Relaxed structures: Mn3Ga

In Mn3Ga, every Ga atom was replaced by Al, Si or Sn. Each began in the structure of Mn3Ga, and the atoms and the lattice relaxed within its symmetry.

Mn3Sn (I4/mmm), spin-polarized, relaxed in PBEsol (GPAW):
{"group": "I4/mmm", "cell": {"a": 3.862, "c": 7.313}, "sites": [["Mn", "2b", 0, 0, 0.5], ["Mn", "4d", 0, 0.5, 0.25], ["Sn", "2a", 0, 0, 0]]}

Mn3Si (I4/mmm), held on the lattice of Mn3Ga, spin-polarized, relaxed in PBEsol (GPAW):
{"group": "I4/mmm", "cell": {"a": 3.727, "c": 6.955}, "sites": [["Mn", "2b", 0, 0, 0.5], ["Mn", "4d", 0, 0.5, 0.25], ["Si", "2a", 0, 0, 0]]}
